Relaxed structures: Mg3Cd2Zn3S8

In Mg3Cd2Zn3S8, one S atom in 16 (site 6 of 8) was replaced by P or Se. All runs used one cell of 32 atoms, in which the atoms and the lattice relaxed.

P substituting for S (site 6 of 8) in Mg3Cd2Zn3S8 (Pm), 1 in 16, spin-polarized, relaxed in r2SCAN:
32
Lattice="0 -7.9 0 6.8693 3.95 -0.012 -0.022 -3.95 13.093" pbc="T T T"
Mg 2.302 -3.94 0.055
Zn 5.708 -1.975 0.085
Mg 2.302 -0.01 0.055
Zn 5.731 1.975 0.073
S 5.711 -1.975 2.436
S 5.749 1.975 2.405
S 2.286 -3.934 2.479
S 2.286 -0.016 2.479
Mg 3.459 -5.925 3.243
Mg 0.002 -7.898 3.294
Mg 0.002 -3.952 3.294
Mg 3.435 -1.975 3.333
P 3.42 -5.925 5.749
S -0.01 -7.899 5.774
S -0.01 -3.951 5.774
S 3.415 -1.975 5.808
Zn 2.285 -7.855 6.535
Zn 5.695 -5.925 6.479
Zn 2.285 -3.995 6.535
Zn 5.71 -1.975 6.479
S 5.726 -5.925 8.816
S 5.715 -1.975 8.819
S 2.235 -7.92 8.874
S 2.235 -3.93 8.874
Cd 3.431 -5.925 9.797
Cd 6.818 -3.947 9.886
Cd 3.448 -1.975 9.851
Cd 6.818 -0.003 9.886
S 3.488 -5.925 12.338
S 6.786 -3.955 12.413
S 3.489 -1.975 12.379
S 6.786 0.005 12.413

Se substituting for S (site 6 of 8) in Mg3Cd2Zn3S8 (Pm), 1 in 16, relaxed in r2SCAN:
32
Lattice="0 -7.9591 0 6.9015 3.9796 0.0006 0.0011 -3.9796 13.0252" pbc="T T T"
Mg 2.309 -3.968 0.047
Mg 2.309 -0.012 0.047
Zn 5.735 -1.99 0.084
Zn 5.751 1.99 0.077
S 5.743 -1.99 2.439
S 5.764 1.99 2.42
S 2.294 -3.962 2.48
S 2.294 -0.018 2.48
Mg 3.454 -5.969 3.191
Mg 6.896 -3.978 3.272
Mg 3.455 -1.99 3.308
Mg 6.896 -0.001 3.272
S 0 -7.957 5.741
Se 3.454 -5.969 5.75
S 0 -3.982 5.741
S 3.455 -1.99 5.772
Zn 2.264 -8.013 6.498
Zn 5.822 -5.969 6.48
Zn 2.264 -3.926 6.498
Zn 5.757 -1.99 6.472
S 2.278 -7.972 8.835
S 5.782 -5.969 8.808
S 2.278 -3.966 8.835
S 5.765 -1.99 8.802
Cd 3.471 -5.969 9.739
Cd 6.881 -3.976 9.835
Cd 3.474 -1.99 9.791
Cd 6.881 -0.003 9.835
S 3.525 -5.969 12.29
S 3.521 -1.99 12.331
S 6.837 -3.982 12.371
S 6.837 0.002 12.371

Se substituting for S (site 6 of 8) in Mg3Cd2Zn3S8 (Pm), 1 in 16, relaxed in PBEsol:
32
Lattice="0 -7.9163 0 6.869 3.9581 0.0003 0.0006 -3.9581 12.9447" pbc="T T T"
Mg 2.297 -3.945 0.031
Mg 2.297 -0.013 0.031
Zn 5.708 -1.979 0.072
Zn 5.726 1.979 0.065
S 5.714 -1.979 2.41
S 5.738 1.979 2.393
S 2.281 -3.937 2.46
S 2.281 -0.021 2.46
Mg 3.439 -5.937 3.167
Mg 6.861 -3.956 3.256
Mg 3.441 -1.979 3.295
Mg 6.861 -0.002 3.256
S 0 -7.912 5.723
Se 3.438 -5.937 5.726
S 0 -3.962 5.723
S 3.44 -1.979 5.756
Zn 5.796 -5.937 6.444
Zn 5.731 -1.979 6.441
Zn 2.252 -7.971 6.465
Zn 2.252 -3.904 6.465
S 2.266 -7.929 8.79
S 5.755 -5.937 8.76
S 2.266 -3.945 8.79
S 5.738 -1.979 8.759
Cd 3.456 -5.937 9.673
Cd 3.458 -1.979 9.728
Cd 6.848 -3.956 9.773
Cd 6.848 -0.003 9.773
S 3.519 -5.937 12.197
S 3.514 -1.979 12.243
S 6.795 -3.961 12.285
S 6.795 0.003 12.285

Se substituting for S (site 6 of 8) in Mg3Cd2Zn3S8 (Pm), 1 in 16, relaxed in HSE06:
32
Lattice="0 -7.991 0 6.9268 3.9955 0.0003 0.0005 -3.9955 13.0351" pbc="T T T"
Mg 2.316 -3.984 0.048
Mg 2.316 -0.012 0.048
Zn 5.757 -1.998 0.082
Zn 5.773 1.998 0.075
S 5.786 1.998 2.432
S 2.302 -3.978 2.483
S 5.765 -1.998 2.45
S 2.302 -0.018 2.483
Mg 3.466 -5.993 3.182
Mg 6.922 -3.994 3.27
Mg 3.467 -1.998 3.301
Mg 6.922 -0.001 3.27
S 0 -7.989 5.741
Se 3.466 -5.993 5.745
S 0 -3.998 5.741
S 3.467 -1.998 5.767
Zn 2.274 -8.044 6.499
Zn 5.84 -5.993 6.483
Zn 2.274 -3.943 6.499
Zn 5.777 -1.998 6.477
S 5.799 -5.993 8.83
S 5.783 -1.998 8.825
S 2.29 -8.004 8.855
S 2.29 -3.983 8.855
Cd 3.481 -5.993 9.75
Cd 6.909 -3.993 9.833
Cd 3.483 -1.998 9.8
Cd 6.909 -0.003 9.833
S 3.528 -5.993 12.305
S 3.524 -1.998 12.344
S 6.869 -3.998 12.374
S 6.869 0.002 12.374
